Computed properties of Ir2PbB2 (I4/mmm)

Ir2PbB2 was modelled from Ir2GaB2 (I4/mmm) by replacing Ga by Pb.

Method
VASP relaxed the cell in r2SCAN, with PBE PAW potentials (B, Ir, Pb_d), a 520 eV cutoff, Gaussian smearing of 0.1 eV. That geometry also served for the hybrid HSE06 (VASP). A copy was also relaxed with PBEsol (Quantum ESPRESSO) and the machine-learned potential PET-OMAD-S.

Computing times, on virtual CPUs of a shared AMD EPYC server
Method | k-points | One run
r2SCAN (VASP) | 12×12×12 | not given
PBEsol (Quantum ESPRESSO) | 12×12×12 | 2.2 min on 8 CPUs
SCAN (VASP) | 12×12×12 | not given
OFR2 (VASP) | 12×12×12 | not given
HSE06 (VASP) | 10×10×10 | not given
MN12-SX (VASP) | 10×10×10 | not given
PET-OMAD-S | n/a | under 1 s on 1 CPU
One run is the wall time to compute the 5-atom cell from scratch, at fixed geometry with those k-points, plus any analysis of its bands, orbitals and charges, which differs between methods. HSE06 (VASP) takes its exact exchange from every second k-point along each axis. MN12-SX (VASP) takes its exact exchange from every second k-point along each axis.

The cell's proportions changed by 27% as it relaxed. A machine-learned potential finds that this structure, once disturbed, distorts and gains at least 59 meV per atom. HSE06 tends to make a metal's bands too wide and its moments too large, so a GGA is often nearer to measurement. The density of states is a broadened average over interpolated bands, and can be 20% or more from the value at the Fermi level itself.

Properties
Property | r2SCAN | HSE06 | PBEsol | PET-OMAD-S
Formation energy (eV/atom) | 0.018 | n/a | 0.031 | −0.018
Volume per atom (Å³) | 14.16 | n/a | 13.73 | 13.64
Bulk modulus (GPa) | n/a | n/a | n/a | 157
Density of states at E_F (states/eV per atom) | 0.47 | 0.38 | 0.49 | n/a

It has no band gap in r2SCAN, and the states at the Fermi level are mainly Ir d. It has none in HSE06 or MN12-SX either. With 16×16×16 k-points in place of 12×12×12, r2SCAN gives a density of states at E_F of 0.52 states/eV per atom.

Stability
At 0 K, PET-OMAD-S finds no imaginary vibration in a supercell of 80 atoms.

Structure
The crystal is tetragonal (I4/mmm). Its primitive cell in fractional coordinates:
a, b, c = 3.061, 3.061, 7.856 Å; α, β, γ = 101.24°, 78.76°, 90°
B 0.75 0.75 0.5
B 0.25 0.25 0.5
Pb 0 0 0
Ir 0.3474 0.6526 0.3053
Ir 0.6526 0.3474 0.6947